Relaxed structures: Bi2SSeTe

In a sheet of Bi2SSeTe, every Bi atom was replaced by Sc or In. Each began in the structure of Bi2SSeTe, and the atoms and the in-plane lattice relaxed within its symmetry.

A sheet of Sc2SSeTe, relaxed in PBE (Quantum ESPRESSO):
5
Lattice="3.9521 0 0 -1.976 3.4226 0 0 0 19.4915" pbc="T T F"
Se 0 2.282 6.553
Sc 1.976 1.141 7.834
Te 0 0 9.843
Sc 0 2.282 11.87
S 1.976 1.141 12.923
